Crystal record: TaCu5 (P4/mmm)

The starting structure is a calculated one from the Alexandria database (agm003197228).

Method
Our DFT code relaxed the cell in r2SCAN, with our DFT code's soft PAW datasets, plane waves to 500 eV, Gaussian smearing of 0.1 eV. A copy was also relaxed with the hybrid HSE06 (our DFT code).

Computing times, on virtual CPUs of a shared AMD EPYC server
Method | k-points | One run
r2SCAN (our DFT code) | 13×13×4 | 45 s on 1 CPU
r2SCAN+SOC (our DFT code) | 13×13×4 | 84 s on 4 CPUs
rMS-RPBEl (VASP) | 13×13×4 | not given
HSE06 (our DFT code) | 11×11×3 | 38 s on 4 CPUs
HSEsol+SOC (our DFT code) | 11×11×3 | 75 s on 16 CPUs
One run is the wall time to compute the 6-atom cell from scratch, at fixed geometry with those k-points, plus any analysis of its bands, orbitals and charges, which differs between methods.

The plasma energy is the unscreened one, from the bands' slopes on the Fermi surface, which was sampled on a fine grid of its own, and not on the k-mesh. It is not the plasmon's energy, which is shifted by transitions between bands. Among metals that have been measured, Drude fits to optical data mostly come within 10% of such values for simple and noble metals. They are up to about 40% lower for transition metals and their compounds, and lower still for strongly correlated ones. The mean over directions is a root mean square. Spin-orbit coupling can matter with Ta: in tests on metals with 5d elements, it lowered the plasma energy by 5% typically and 17% at most. The resistivity is only the part that phonons cause in a perfect, ordered crystal, by the Boltzmann equation with harmonic phonons and no thermal expansion. In tests, half of 74 compounds measured 1.1 to 2 times r2SCAN's value, or 1.2 to 2.1 times PBEsol's, in part from their defects. A quarter measured more, carbides often several times as much, and a few about a third less than was computed. Spin-orbit coupling is left out, and can matter with Ta: in tests with Ta, W, Re, Ir and Pt, leaving it out put the resistivity 4 to 36% low. The mean over directions is the inverse of the mean conductivity, and is near a polycrystal's value. HSE06 tends to make a metal's bands too wide and its moments too large, so a GGA is often nearer to measurement.

Structure
The crystal is tetragonal (P4/mmm). Its primitive cell in POSCAR format:
TaCu5
1.0
2.7291 0 0
0 2.7291 0
0 0 10.1467
Cu Ta
5 1
Direct
0.5 0.5 0.5
0 0 0.347
0 0 0.653
0.5 0.5 0.1927
0.5 0.5 0.8073
0 0 0

Properties
Property | r2SCAN | HSE06
Formation energy (eV/atom) | 0.067 | 0.099
Volume per atom (Å³) | 12.60 | 13.06
Resistivity from phonons at 300 K (mean over directions), in μΩ cm | 13.9 | n/a
Drude plasma energy (mean over directions), in eV | 6.47 | n/a

It has no band gap in r2SCAN, and the states at the Fermi level are mainly Ta d and Cu d. It has none in HSE06 or HSEsol+SOC either.

Stability
At 0 K, r2SCAN finds no imaginary vibration in a supercell of 300 atoms. In r2SCAN it is unstable against its elements.